Relaxed structures: CdGeAs2

Biaxial strain was applied to CdGeAs2 in the (001) plane. Positive strain is tensile. Indices refer to the conventional cell of the ordered crystal (Amm2). The atoms and the rest of the lattice relaxed, so that the only stress is the imposed one.

CdGeAs2 (Amm2), -2% biaxial strain in the (001) plane, relaxed in PBE:
{"group": "Amm2", "cell": {"a": 8.312, "b": 8.219, "c": 12.38}, "sites": [["As", "2a", 0, 0, 0.3577], ["As", "2a", 0, 0, 0.8666], ["As", "2b", 0.5, 0, 0.3904], ["As", "2b", 0.5, 0, 0.8941], ["As", "8f", 0.243, 0.2477, 0.1244], ["Cd", "4c", 0.2366, 0, 0.4949], ["Cd", "4e", 0.5, 0.2359, 0.256], ["Ge", "4c", 0.2459, 0, 0.0076], ["Ge", "4d", 0, 0.2361, 0.2383]]}

CdGeAs2 (Amm2), -1% biaxial strain in the (001) plane, relaxed in PBE:
{"group": "Amm2", "cell": {"a": 8.397, "b": 8.303, "c": 12.232}, "sites": [["As", "2a", 0, 0, 0.3594], ["As", "2a", 0, 0, 0.8659], ["As", "2b", 0.5, 0, 0.391], ["As", "2b", 0.5, 0, 0.8927], ["As", "8f", 0.2424, 0.2463, 0.1244], ["Cd", "4c", 0.2379, 0, 0.4955], ["Cd", "4e", 0.5, 0.2354, 0.2561], ["Ge", "4c", 0.246, 0, 0.0067], ["Ge", "4d", 0, 0.2347, 0.2385]]}

CdGeAs2 (Amm2), +1% biaxial strain in the (001) plane, relaxed in PBE:
{"group": "Amm2", "cell": {"a": 8.567, "b": 8.47, "c": 11.934}, "sites": [["As", "2a", 0, 0, 0.3624], ["As", "2a", 0, 0, 0.8646], ["As", "2b", 0.5, 0, 0.3919], ["As", "2b", 0.5, 0, 0.8904], ["As", "8f", 0.2413, 0.2442, 0.1243], ["Cd", "4c", 0.2402, 0, 0.4961], ["Cd", "4e", 0.5, 0.2354, 0.2566], ["Ge", "4c", 0.246, 0, 0.0053], ["Ge", "4d", 0, 0.2328, 0.2388]]}

CdGeAs2 (Amm2), +2% biaxial strain in the (001) plane, relaxed in PBE:
{"group": "Amm2", "cell": {"a": 8.652, "b": 8.554, "c": 11.782}, "sites": [["As", "2a", 0, 0, 0.3638], ["As", "2a", 0, 0, 0.864], ["As", "2b", 0.5, 0, 0.3924], ["As", "2b", 0.5, 0, 0.8894], ["As", "8f", 0.2408, 0.2431, 0.1242], ["Cd", "4c", 0.241, 0, 0.4962], ["Cd", "4e", 0.5, 0.2355, 0.257], ["Ge", "4c", 0.2459, 0, 0.0046], ["Ge", "4d", 0, 0.2321, 0.2388]]}

CdGeAs2 (Amm2), +2% biaxial strain in the (001) plane, other dimensions held, relaxed in PBE:
{"group": "Amm2", "cell": {"a": 8.652, "b": 8.554, "c": 12.082}, "sites": [["As", "2a", 0, 0, 0.3618], ["As", "2a", 0, 0, 0.865], ["As", "2b", 0.5, 0, 0.3915], ["As", "2b", 0.5, 0, 0.8914], ["As", "8f", 0.2408, 0.244, 0.1242], ["Cd", "4c", 0.2405, 0, 0.4954], ["Cd", "4e", 0.5, 0.2348, 0.2569], ["Ge", "4c", 0.2462, 0, 0.006], ["Ge", "4d", 0, 0.2324, 0.2384]]}
